Relaxed structures: MoS2

In MoS2, one Mo atom in 12 was replaced by Si, Se or Y. All runs used one cell of 36 atoms, in which the atoms and the lattice relaxed.

Si substituting for Mo in MoS2 (R3m), 1 in 12, spin-polarized, relaxed in r2SCAN+D3(BJ):
36
Lattice="-1.5965 6.4427 6.0942 6.3777 1.8387 -6.0942 -7.978 -0.9148 -6.0989" pbc="T T T"
S -1.598 2.742 -7.656
S 1.571 2.768 -7.655
Mo -3.198 1.847 -6.096
Mo -0.009 1.842 -6.095
Mo 3.117 1.838 -6.095
Mo -6.339 1.913 -6.101
Mo -4.826 4.533 -6.101
Mo -1.574 4.537 -6.096
S -6.416 -0.013 -4.624
S 4.815 2.741 -4.622
S -0.01 5.527 -4.561
S -3.197 5.563 -4.624
S -3.174 0.013 -4.537
S -1.599 2.742 -4.537
S -4.775 2.757 -4.511
S 1.573 2.768 -4.537
S -3.208 3.698 -1.561
S 3.208 3.669 -1.59
S -4.77 6.456 -1.561
S -1.563 0.903 -1.476
S 1.566 0.902 -1.478
S -6.388 3.688 -1.538
S -0.003 3.679 -1.541
S -1.595 6.442 -1.547
S 1.594 6.445 -1.541
S 4.783 6.474 -1.478
Mo -4.786 2.763 -0.002
Mo -1.63 2.824 -0.001
Mo -6.313 5.537 -0.002
Mo -3.196 5.529 -0.001
Mo 0 5.521 -0.001
S -0.004 3.679 1.54
S -1.595 6.442 1.542
S 1.593 6.445 1.54
S -3.208 3.696 1.557
Si -1.595 6.442 6.09

Si substituting for Mo in MoS2 (R3m), 1 in 12, spin-polarized, relaxed in rVV10:
36
Lattice="-1.6237 6.5416 6.1153 6.477 1.8646 -6.1153 -8.1033 -0.9257 -6.1206" pbc="T T T"
S -1.623 2.784 -7.698
S 1.591 2.81 -7.698
Mo -6.435 1.941 -6.122
Mo -3.248 1.875 -6.118
Mo -0.012 1.867 -6.116
Mo 3.16 1.87 -6.115
Mo -4.899 4.603 -6.122
Mo -1.595 4.611 -6.118
S -6.514 -0.01 -4.627
S 4.877 2.789 -4.621
S -3.248 5.647 -4.627
S -0.01 5.61 -4.559
S -3.225 0.014 -4.538
S -4.849 2.8 -4.513
S -1.625 2.786 -4.538
S 1.592 2.811 -4.537
S -6.486 3.745 -1.563
S -0.004 3.733 -1.561
S 3.26 3.722 -1.611
S -3.261 3.759 -1.583
S -1.62 6.539 -1.569
S 1.618 6.543 -1.561
S -4.846 6.555 -1.583
S -1.602 0.925 -1.498
S 1.594 0.915 -1.499
S 4.857 6.568 -1.499
Mo -4.864 2.808 -0.002
Mo -1.664 2.87 0
Mo -6.414 5.617 -0.003
Mo -3.246 5.618 -0.001
Mo -0.001 5.605 0
S -0.004 3.733 1.561
S -3.262 3.757 1.579
S -1.621 6.54 1.565
S 1.618 6.544 1.561
Si -1.621 6.54 6.11

Se substituting for Mo in MoS2 (R3m), 1 in 12, relaxed in r2SCAN+D3(BJ):
36
Lattice="-1.5948 6.4931 6.0896 6.4329 1.8609 -6.0815 -8.0516 -0.9409 -6.096" pbc="T T T"
S -1.573 2.729 -7.633
S 1.573 2.803 -7.623
Mo 0.012 1.834 -6.076
Mo -6.371 1.856 -6.085
Mo -3.193 1.857 -6.084
Mo 3.142 1.895 -6.07
Mo -4.815 4.588 -6.081
Mo -1.567 4.553 -6.082
S -6.345 0.047 -4.571
S -0.018 5.598 -4.556
S -3.187 0.026 -4.537
S -1.582 2.733 -4.53
S -4.8 2.779 -4.533
S 1.571 2.807 -4.526
S 4.7 2.92 -4.502
S -3.152 5.416 -4.509
S -1.736 1.065 -1.559
S 4.9 6.352 -1.561
S 1.716 0.996 -1.518
S -6.448 3.738 -1.525
S 0.012 3.695 -1.507
S 3.254 3.725 -1.538
S -3.262 3.767 -1.536
S -4.773 6.519 -1.545
S -1.571 6.482 -1.531
S 1.612 6.501 -1.523
Mo -4.85 2.804 0.004
Mo -1.676 2.868 0.012
Mo -6.38 5.624 0.001
Mo -3.199 5.599 0.01
Mo 0.017 5.555 0.018
Se 4.27 8.041 0.015
S 0.012 3.69 1.535
S -3.269 3.765 1.554
S -1.577 6.482 1.559
S 1.614 6.499 1.558

Se substituting for Mo in MoS2 (R3m), 1 in 12, relaxed in rVV10:
36
Lattice="-1.6198 6.594 6.116 6.5319 1.8893 -6.1079 -8.1763 -0.9547 -6.1229" pbc="T T T"
S -1.596 2.77 -7.683
S 1.594 2.847 -7.672
Mo -6.468 1.884 -6.112
Mo -3.242 1.886 -6.11
Mo 0.011 1.862 -6.101
Mo 3.186 1.928 -6.096
Mo -1.589 4.622 -6.11
Mo -4.889 4.656 -6.108
S -6.438 0.049 -4.576
S -0.019 5.685 -4.561
S -3.235 0.026 -4.542
S -4.874 2.821 -4.538
S -1.606 2.775 -4.536
S 1.592 2.852 -4.53
S 4.761 2.973 -4.5
S -3.2 5.489 -4.51
S -1.776 1.091 -1.589
S -3.313 3.829 -1.557
S 3.304 3.78 -1.559
S 4.977 6.437 -1.591
S -4.845 6.621 -1.568
S -1.594 6.583 -1.552
S 1.746 1.012 -1.541
S -6.547 3.796 -1.548
S 0.012 3.754 -1.528
S 1.637 6.602 -1.543
Mo -4.926 2.849 0.004
Mo -1.704 2.917 0.013
Mo 0.017 5.643 0.019
Mo -6.477 5.713 0.001
Mo -3.247 5.687 0.01
Se 4.334 8.166 0.013
S 0.012 3.748 1.556
S -3.321 3.826 1.576
S -1.601 6.583 1.583
S 1.64 6.601 1.578

Y substituting for Mo in MoS2 (R3m), 1 in 12, relaxed in r2SCAN+D3(BJ):
36
Lattice="-1.6227 6.5517 6.0512 6.4853 1.8706 -6.0512 -8.0903 -0.9439 -6.0369" pbc="T T T"
S -1.587 2.731 -7.588
S 1.548 2.83 -7.572
Mo -3.203 1.849 -6.041
Mo 0 1.834 -6.037
Mo -6.391 1.894 -6.038
Mo 3.138 1.921 -6.039
Mo -4.836 4.588 -6.038
Mo -1.599 4.562 -6.045
Mo 1.574 4.706 -6.043
S -3.167 0.007 -4.5
S -6.28 0.079 -4.481
S -1.59 2.739 -4.5
S -4.815 2.78 -4.494
S 1.551 2.834 -4.505
S 4.662 2.923 -4.488
S -3.208 5.399 -4.481
S -0.028 5.631 -4.528
S 1.823 1.039 -1.586
S -1.849 1.068 -1.562
S 4.874 6.324 -1.586
S -0.004 3.721 -1.502
S 3.268 3.728 -1.543
S -6.512 3.76 -1.514
S -3.3 3.796 -1.521
S -1.579 6.526 -1.523
S -4.781 6.56 -1.537
S 1.638 6.565 -1.502
Y -0.006 0.003 -0.026
Mo -1.718 2.874 0.012
Mo -3.211 5.634 0.014
Mo 0.025 5.6 0.013
Mo -6.373 5.656 0.006
S 0.008 3.712 1.517
S -3.301 3.791 1.546
S 1.652 6.56 1.517
S -1.578 6.526 1.552

Y substituting for Mo in MoS2 (R3m), 1 in 12, relaxed in rVV10:
36
Lattice="-1.6471 6.6468 6.0838 6.5799 1.8969 -6.0838 -8.2049 -0.9587 -6.0662" pbc="T T T"
S -1.608 2.77 -7.641
S 1.573 2.869 -7.624
Mo -6.483 1.918 -6.067
Mo -3.247 1.875 -6.072
Mo 0.002 1.86 -6.067
Mo 3.187 1.948 -6.069
Mo -1.621 4.629 -6.077
Mo -4.903 4.655 -6.067
Mo 1.6 4.772 -6.073
S -3.213 0.006 -4.509
S -6.374 0.075 -4.49
S -4.883 2.819 -4.502
S -1.611 2.78 -4.509
S 1.576 2.873 -4.513
S 4.737 2.961 -4.498
S -3.252 5.483 -4.49
S -0.025 5.711 -4.537
S -1.87 1.08 -1.584
S 1.843 1.051 -1.61
S 3.314 3.782 -1.565
S 4.944 6.423 -1.61
S -4.85 6.654 -1.558
S -6.604 3.813 -1.535
S -0.004 3.776 -1.523
S -3.345 3.85 -1.54
S -1.602 6.621 -1.543
S 1.661 6.659 -1.523
Y -0.006 0.004 -0.027
Mo -1.741 2.913 0.014
Mo -6.467 5.736 0.007
Mo -3.257 5.715 0.016
Mo 0.026 5.681 0.015
S 0.009 3.766 1.541
S 1.676 6.653 1.541
S -3.347 3.845 1.57
S -1.601 6.62 1.577
